Tb2Gd3Pt3 (P63/mcm)

The starting structure is that of Tb5Pt3 (P63/mcm), with the Tb on one of its sites replaced by Gd.

Method
VASP relaxed the atoms and the lattice in PBE+U, with PBE PAW potentials (Gd, Tb_3, Pt), a 520 eV cutoff, Gaussian smearing of 0.1 eV, U = 6 eV on Gd f and 4×4×4 k-points along the computed cell's own vectors. The spins are collinear and spin–orbit coupling is left out, so no moment has an orbital part. An atom's moment is the part within a sphere round it, so the atoms' moments needn't add up to the cell's. In a test, a search of spin orders like the one below ended with antiparallel spins for three in four known antiferromagnets, and with parallel ones for seven in eight ferromagnets.

Computing times, on virtual CPUs of a shared Intel Xeon server
Method | k-points | Work | Runs | Total CPU time
PBE+U (VASP) | 4×4×4 | 1 cell of 16 atoms, relaxed | 5 | 15 h
A total includes any relaxation, mostly from another method's geometry, and further runs for band edges, spin states, other properties or references, whose cells and meshes can differ.

The 4f electrons of Tb are frozen in the core, as in Tb³⁺, so no computed moment includes theirs. By Hund's rules the free ion has 9 μB, from spin and orbit together, and a crystal's field can lower that. The PBE+U formation energy is against the pure elements, each relaxed by the same method, and has no fitted corrections. In a test on known compounds, such values lay typically 0.05 eV per atom from measured enthalpies, and over 0.18 in one case of ten. It doesn't show whether the crystal is stable against other compounds.

Structure
The crystal is hexagonal (P63/mcm). Its 16-atom cell in extended XYZ format, in Å:
16
Lattice="8.5328 0 0 -4.2664 7.3896 0 0 0 6.3091" pbc="T T T"
Gd 6.371 0 1.577
Gd -3.185 5.517 1.577
Gd 1.081 1.872 1.577
Gd 2.162 0 4.732
Gd -1.081 1.872 4.732
Gd 3.185 5.517 4.732
Tb 0 4.926 3.155
Tb 4.266 2.463 3.155
Tb 4.266 2.463 0
Tb 0 4.926 0
Pt 3.358 0 1.577
Pt -1.679 2.908 1.577
Pt 2.587 4.482 1.577
Pt 5.175 0 4.732
Pt -2.587 4.482 4.732
Pt 1.679 2.908 4.732

Spin moments in μB, without the 4f electrons of Tb, in the same order of atoms:
PBE+U: 6.99 6.99 6.99 6.99 6.99 6.99 0.06 0.06 0.06 0.06 −0.02 −0.02 −0.02 −0.02 −0.02 −0.02

Results
Property | Method and value
Net spin moment of the 16-atom cell, without the 4f electrons of Tb | PBE+U gives 45.06 μB
Formation energy | PBE+U gives −0.938 eV/atom
Volume | PBE+U gives 24.86 Å³ per atom

In PBE+U the state given has parallel spins, and no gap or one of under 0.1 eV. Its spins started with sizes of 7 μB on Gd. The crystal was first relaxed from a start with parallel spins, and two other patterns of signs were then tried at that geometry. The first state is the one given. The nearest other had antiparallel spins that don't cancel, with a net moment of 29.91 μB for this cell, and lay 8 meV per atom of Gd above it. So small a difference leaves the true order open. The relaxation kept the symmetry of the atoms and their starting spins. Any distortions of under 0.02 Å were then averaged out.